Relaxed structures: NpS

Films of NpS were cut with (001) or (110) faces. Each has the bulk's composition, and bare surfaces. The in-plane lattice was held at the bulk's, and all atoms relaxed.

NpS (Fm-3m), spin-polarized, relaxed in PBEsol:
{"group": "Fm-3m", "cell": {"a": 5.418}, "sites": [["Np", "4a", 0, 0, 0], ["S", "4b", 0, 0, 0.5]]}

NpS (Fm-3m), spin-polarized, relaxed in LDA:
{"group": "Fm-3m", "cell": {"a": 5.366}, "sites": [["Np", "4a", 0, 0, 0], ["S", "4b", 0, 0, 0.5]]}

NpS (Fm-3m), spin-polarized, relaxed in r2SCAN:
{"group": "Fm-3m", "cell": {"a": 5.605}, "sites": [["Np", "4a", 0, 0, 0], ["S", "4b", 0, 0, 0.5]]}

The (001) surface of NpS (Fm-3m), 8.1 Å film, spin-polarized, relaxed in PBEsol:
6
Lattice="3.8308 0 0 0 3.8308 0 0 0 18.4158" pbc="T T F"
S 0 0 6.34
Np 1.915 1.915 6.623
Np 0 0 9.208
S 1.915 1.915 9.208
Np 1.915 1.915 11.793
S 0 0 12.075

The (001) surface of NpS (Fm-3m), 8.1 Å film, spin-polarized, relaxed in r2SCAN:
6
Lattice="3.9626 0 0 0 3.9626 0 0 0 18.4158" pbc="T T F"
S 0 0 6.213
Np 1.981 1.981 6.55
Np 0 0 9.208
S 1.981 1.981 9.208
Np 1.981 1.981 11.866
S 0 0 12.203

The (110) surface of NpS (Fm-3m), 9.6 Å film, spin-polarized, relaxed in PBEsol:
10
Lattice="3.8308 0 0 0 5.4175 0 0 0 20.6591" pbc="T T F"
S 1.915 0 6.429
Np 1.915 2.709 6.636
Np 0 0 8.398
S 0 2.709 8.44
S 1.915 0 10.33
Np 1.915 2.709 10.33
S 0 2.709 12.219
Np 0 0 12.261
Np 1.915 2.709 14.023
S 1.915 0 14.23

The (110) surface of NpS (Fm-3m), 9.6 Å film, spin-polarized, relaxed in LDA:
10
Lattice="3.7942 0 0 0 5.3658 0 0 0 20.6591" pbc="T T F"
S 1.897 0 6.471
Np 1.897 2.683 6.654
Np 0 0 8.412
S 0 2.683 8.452
S 1.897 0 10.33
Np 1.897 2.683 10.33
Np 0 0 12.247
S 0 2.683 12.207
Np 1.897 2.683 14.005
S 1.897 0 14.188
